Computed properties of MgCuPI (R3m)

This crystal was derived from MgMnPCl (R3m; itself made from MnO by substitution) by replacing Mn by Cu, then replacing Cl by I.

How was it computed?
The geometry is from PBE+D3(BJ) (GPAW, 550 eV cutoff) under symmetry constraints. Single-point runs followed with r2SCAN+D3(BJ) (VASP) and LDA (VASP).

Computing times, on virtual CPUs of a shared server
Method | k-points | One run
PBE+D3(BJ) (GPAW) | 12×12×12 | 4.1 min on 8 CPUs
LDA (VASP) | 12×12×12 | not given
r2SCAN+D3(BJ) (VASP) | 12×12×12 | not given
One run is the wall time to compute the 4-atom cell from scratch, at fixed geometry with those k-points, plus any analysis of its bands, orbitals and charges, which differs between methods.

The density of states is a broadened average over interpolated bands, and can be 20% or more from the value at the Fermi level itself. The formation energy's elemental references include the I2 molecule and orthorhombic P. The Fermi velocity is from interpolated bands, which at times puts it 10 to 20% too low. The spins were started parallel, and another order may lie lower.

Where are the atoms?
The crystal is trigonal (R3m). Its primitive cell in JSON:
{"lattice_angstrom": [[1.9365, 3.3541, 0.0], [-1.9365, 3.3541, 0.0], [0.0, -2.2361, 6.8171]], "species": ["Mg", "P", "I", "Cu"], "fractional": [[0.98, 0.98, 0.9399], [0.2283, 0.2283, 0.6849], [0.7348, 0.7348, 0.2045], [0.5569, 0.5569, 0.6707]]}

What does the calculation predict?
Property | Method and value
Formation energy (eV/atom) | PBE+D3(BJ) gives −0.434
Spin moment per atom (μB) | PBE+D3(BJ) gives 0.07, r2SCAN+D3(BJ) gives 0.09, LDA gives 0.00
Volume per atom (Å³) | PBE+D3(BJ) gives 22.14
Density of states at E_F (states/eV per atom) | PBE+D3(BJ) gives 0.66, r2SCAN+D3(BJ) gives 0.50, LDA gives 0.75
Mean Fermi velocity (10⁵ m/s) | PBE+D3(BJ) gives 3.2, r2SCAN+D3(BJ) gives 3.8, LDA gives 3.0

It has no band gap in PBE+D3(BJ), and the states at the Fermi level are mainly Cu d and P p.